Relaxed structures: PdSi3P2

In PdSi3P2, a fraction x of the Si atoms was replaced by Ge. Every composition used one cell of 12 atoms with 6 of these sites, and the atoms and the lattice relaxed.

PdSi3P2 (P1), relaxed in PBEsol (our DFT code):
12
Lattice="4.81 -0.0018 0.0007 -1.7071 5.2385 0.0015 -0.4609 -0.4068 8.0429" pbc="T T T"
Si 2.331 3.182 0.908
Si 3.394 1.189 1.59
Si 1.363 0.048 1.988
P 0.798 3.39 2.627
Pd 0.018 1.285 3.562
Si 2.164 4.437 4.125
P 3.318 2.639 4.858
Si 1.565 1.321 5.438
P 1.089 4.803 6.115
Si -0.663 3.505 6.751
P 0.521 1.727 7.433
Pd 4.342 -0.403 8.033

PdSi3P2 (P1), relaxed in BEEF-vdW (VASP):
12
Lattice="4.8779 -0.003 0.0038 -1.7325 5.3203 -0.0057 -0.4621 -0.4225 8.1275" pbc="T T T"
Pd -1.726 5.314 0.005
Si 2.355 3.216 0.918
Si 3.422 1.207 1.603
Si 1.411 0.032 2.017
P 0.827 3.45 2.648
Pd 0.015 1.278 3.591
Si 2.18 4.483 4.173
P 3.344 2.686 4.924
Si 1.6 1.34 5.505
P 1.086 4.886 6.153
Si -0.651 3.554 6.801
P 0.541 1.776 7.496

PdSi3P2 (P1), relaxed in HSE06 (our DFT code):
12
Lattice="4.8255 0.0016 0.0012 -1.7089 5.2429 0.0002 -0.4617 -0.4093 8.0485" pbc="T T T"
Pd 4.824 0.002 0.002
Si 2.337 3.181 0.907
Si 3.398 1.187 1.593
Si 1.372 0.046 1.992
P 0.814 3.399 2.627
Pd 0.015 1.279 3.56
Si 2.169 4.44 4.131
P 3.32 2.647 4.868
Si 1.576 1.325 5.444
P 1.088 4.812 6.109
Si -0.653 3.508 6.749
P 0.531 1.737 7.43

PdSi3P2 (P1), relaxed in HISS (our DFT code):
12
Lattice="4.8138 0.0025 0.0009 -1.7038 5.2255 0.0001 -0.4612 -0.4083 8.0235" pbc="T T T"
Pd 3.109 5.226 0.003
Si 2.33 3.166 0.903
Si 3.386 1.18 1.588
Si 1.368 0.045 1.986
P 0.818 3.392 2.619
Pd 0.014 1.276 3.548
Si 2.164 4.424 4.121
P 3.307 2.642 4.857
Si 1.576 1.323 5.431
P 1.082 4.797 6.084
Si -0.645 3.496 6.724
P 0.532 1.735 7.404

Pd2Si5GeP4 (P1), relaxed in PBEsol (our DFT code):
12
Lattice="4.8496 -0.0057 -0.0002 -1.7254 5.2653 0.0081 -0.4658 -0.3988 8.0571" pbc="T T T"
Pd 4.819 0.027 0.026
Si 2.338 3.209 0.928
Si 3.408 1.208 1.606
Si 1.372 0.056 2.003
P 0.789 3.414 2.638
Pd 0.014 1.29 3.565
Si 2.179 4.459 4.123
P 3.319 2.636 4.82
Si 1.58 1.317 5.435
P 1.13 4.858 6.12
Ge -0.679 3.52 6.777
P 0.571 1.709 7.457

Pd2Si5GeP4 (P1), relaxed in HISS (our DFT code):
12
Lattice="4.8481 -0.0006 0.0017 -1.7194 5.2517 0.0073 -0.463 -0.3986 8.0446" pbc="T T T"
Pd 4.829 0.021 0.038
Si 2.336 3.191 0.924
Si 3.401 1.197 1.606
Si 1.377 0.053 2.003
P 0.81 3.416 2.633
Pd 0.01 1.281 3.554
Si 2.177 4.446 4.124
P 3.309 2.643 4.83
Si 1.591 1.322 5.436
P 1.122 4.851 6.095
Ge -0.658 3.514 6.755
P 0.578 1.723 7.436

PdSiGe2P2 (P1), relaxed in PBEsol (our DFT code):
12
Lattice="4.9232 -0.0187 0.008 -1.7655 5.3373 -0.0121 -0.458 -0.4294 8.1683" pbc="T T T"
Pd 4.915 -0.003 0.035
Si 2.311 3.284 0.911
Ge 3.416 1.247 1.606
Si 1.365 0.017 2.035
P 0.764 3.444 2.623
Pd 0.04 1.327 3.569
Ge 2.227 4.486 4.165
P 3.451 2.639 4.887
Ge 1.632 1.302 5.516
P 1.167 4.859 6.257
Ge -0.678 3.535 6.869
P 0.55 1.713 7.592

PdSiGe2P2 (P1), relaxed in BEEF-vdW (VASP):
12
Lattice="5.0248 -0.0199 0.0098 -1.8029 5.4488 -0.022 -0.4647 -0.4523 8.2935" pbc="T T T"
Pd 0 0.005 0.054
Si 2.337 3.345 0.921
Ge 3.457 1.278 1.621
Si 1.417 -0.005 2.075
P 0.793 3.527 2.645
Pd 0.039 1.329 3.605
Ge 2.266 4.555 4.231
P 3.512 2.692 4.966
Ge 1.682 1.319 5.606
P 1.18 4.96 6.334
Ge -0.673 3.598 6.958
P 0.574 1.763 7.701

PdSiGe2P2 (P1), relaxed in r2SCAN+D3(BJ)-ATM (our DFT code):
12
Lattice="4.9382 -0.0172 0.0081 -1.7693 5.3474 -0.0175 -0.4595 -0.4386 8.1732" pbc="T T T"
Pd -0.002 0.002 0.042
Si 2.317 3.273 0.905
Ge 3.42 1.245 1.602
Si 1.386 0.014 2.039
P 0.785 3.459 2.623
Pd 0.036 1.314 3.565
Ge 2.23 4.488 4.176
P 3.446 2.649 4.898
Ge 1.641 1.302 5.519
P 1.155 4.873 6.244
Ge -0.67 3.539 6.862
P 0.553 1.724 7.58

PdSiGe2P2 (P1), relaxed in HSE06 (our DFT code):
12
Lattice="4.9399 -0.0114 0.0067 -1.7637 5.3418 -0.011 -0.4625 -0.4296 8.1802" pbc="T T T"
Pd -0.003 0.007 0.036
Si 2.322 3.281 0.912
Ge 3.426 1.241 1.608
Si 1.376 0.02 2.037
P 0.785 3.457 2.627
Pd 0.036 1.321 3.572
Ge 2.232 4.494 4.176
P 3.452 2.654 4.904
Ge 1.64 1.313 5.527
P 1.166 4.873 6.255
Ge -0.668 3.546 6.873
P 0.557 1.728 7.595

PdSiGe2P2 (P1), relaxed in HISS (our DFT code):
12
Lattice="4.922 -0.0079 0.0101 -1.7536 5.3201 -0.0085 -0.4554 -0.4227 8.1473" pbc="T T T"
Pd 0 0.005 0.036
Si 2.317 3.263 0.912
Ge 3.415 1.236 1.606
Si 1.376 0.024 2.029
P 0.793 3.451 2.624
Pd 0.035 1.317 3.559
Ge 2.226 4.479 4.168
P 3.435 2.654 4.898
Ge 1.641 1.314 5.511
P 1.162 4.861 6.226
Ge -0.652 3.534 6.842
P 0.567 1.733 7.56

Pd2SiGe5P4 (P1), relaxed in PBEsol (our DFT code):
12
Lattice="4.9385 -0.011 0.0049 -1.7626 5.3673 -0.007 -0.4654 -0.4266 8.2235" pbc="T T T"
Ge 2.397 3.251 0.936
Si 3.55 1.236 1.612
Ge 1.448 0.077 2.023
P 0.78 3.434 2.691
Pd -0.018 1.35 3.598
Ge 2.214 4.521 4.217
P 3.427 2.662 4.935
Ge 1.596 1.314 5.546
P 1.139 4.9 6.299
Ge -0.703 3.569 6.915
P 0.515 1.725 7.618
Pd 4.431 -0.376 8.218

Pd2SiGe5P4 (P1), relaxed in r2SCAN+D3(BJ)-ATM (our DFT code):
12
Lattice="4.9562 -0.0102 0.006 -1.7681 5.3721 -0.0122 -0.4653 -0.4343 8.2261" pbc="T T T"
Pd 4.922 0.043 0.011
Ge 2.398 3.241 0.93
Si 3.547 1.232 1.613
Ge 1.462 0.068 2.028
P 0.8 3.446 2.691
Pd -0.019 1.339 3.59
Ge 2.22 4.519 4.226
P 3.427 2.669 4.945
Ge 1.61 1.312 5.548
P 1.131 4.908 6.286
Ge -0.692 3.567 6.906
P 0.524 1.733 7.605

Pd2SiGe5P4 (P1), relaxed in HSE06 (our DFT code):
12
Lattice="4.9571 -0.0054 0.0056 -1.7632 5.3686 -0.0058 -0.4665 -0.425 8.2373" pbc="T T T"
Pd 4.924 0.047 0.007
Ge 2.404 3.248 0.937
Si 3.554 1.23 1.62
Ge 1.454 0.076 2.028
P 0.801 3.446 2.697
Pd -0.018 1.345 3.601
Ge 2.222 4.526 4.231
P 3.432 2.675 4.955
Ge 1.608 1.324 5.558
P 1.14 4.912 6.299
Ge -0.689 3.576 6.919
P 0.528 1.739 7.623

Pd2SiGe5P4 (P1), relaxed in HISS (our DFT code):
12
Lattice="4.9384 -0.0021 0.0069 -1.753 5.343 -0.0041 -0.4628 -0.4202 8.2005" pbc="T T T"
Pd 4.91 0.046 0.011
Ge 2.392 3.231 0.934
Si 3.533 1.223 1.616
Ge 1.449 0.074 2.021
P 0.808 3.439 2.688
Pd -0.016 1.339 3.585
Ge 2.215 4.507 4.216
P 3.415 2.671 4.941
Ge 1.61 1.324 5.539
P 1.136 4.893 6.265
Ge -0.675 3.561 6.884
P 0.535 1.74 7.585

PdGe3P2 (P1), relaxed in PBEsol (our DFT code):
12
Lattice="4.9658 -0.0244 0.0055 -1.7867 5.3969 -0.0103 -0.4659 -0.4319 8.2479" pbc="T T T"
Ge 2.359 3.303 0.924
Ge 3.531 1.252 1.609
Ge 1.41 0.032 2.053
P 0.77 3.446 2.709
Pd 0.005 1.35 3.642
Ge 2.23 4.53 4.227
P 3.452 2.664 4.943
Ge 1.626 1.31 5.572
P 1.146 4.913 6.309
Ge -0.703 3.58 6.923
P 0.514 1.729 7.629
Pd 4.483 -0.405 8.217

PdGe3P2 (P1), relaxed in r2SCAN+D3(BJ)-ATM (our DFT code):
12
Lattice="4.9847 -0.0199 0.0078 -1.7887 5.399 -0.0161 -0.4642 -0.4403 8.2472" pbc="T T T"
Ge 2.367 3.289 0.917
Ge 3.532 1.249 1.611
Ge 1.432 0.029 2.054
P 0.797 3.459 2.706
Pd 0.005 1.337 3.632
Ge 2.238 4.528 4.234
P 3.454 2.672 4.953
Ge 1.64 1.311 5.57
P 1.142 4.922 6.294
Ge -0.689 3.578 6.911
P 0.526 1.736 7.614
Pd -0.475 -0.401 8.229

PdGe3P2 (P1), relaxed in HSE06 (our DFT code):
12
Lattice="4.9869 -0.015 0.0082 -1.7841 5.3962 -0.0094 -0.4642 -0.4301 8.2604" pbc="T T T"
Ge 2.371 3.297 0.924
Ge 3.541 1.247 1.621
Ge 1.424 0.035 2.054
P 0.798 3.46 2.715
Pd 0.007 1.343 3.643
Ge 2.241 4.537 4.242
P 3.46 2.68 4.965
Ge 1.64 1.323 5.581
P 1.153 4.927 6.311
Ge -0.684 3.588 6.926
P 0.531 1.744 7.633
Pd -0.475 -0.391 8.239

PdGe3P2 (P1), relaxed in HISS (our DFT code):
12
Lattice="4.966 -0.0123 0.0102 -1.7739 5.3708 -0.0079 -0.4592 -0.4251 8.2239" pbc="T T T"
Ge 2.362 3.277 0.923
Ge 3.52 1.24 1.616
Ge 1.421 0.036 2.046
P 0.805 3.453 2.704
Pd 0.006 1.337 3.625
Ge 2.232 4.517 4.228
P 3.44 2.675 4.954
Ge 1.64 1.321 5.562
P 1.147 4.909 6.277
Ge -0.67 3.572 6.892
P 0.54 1.746 7.596
Pd -0.466 -0.389 8.207
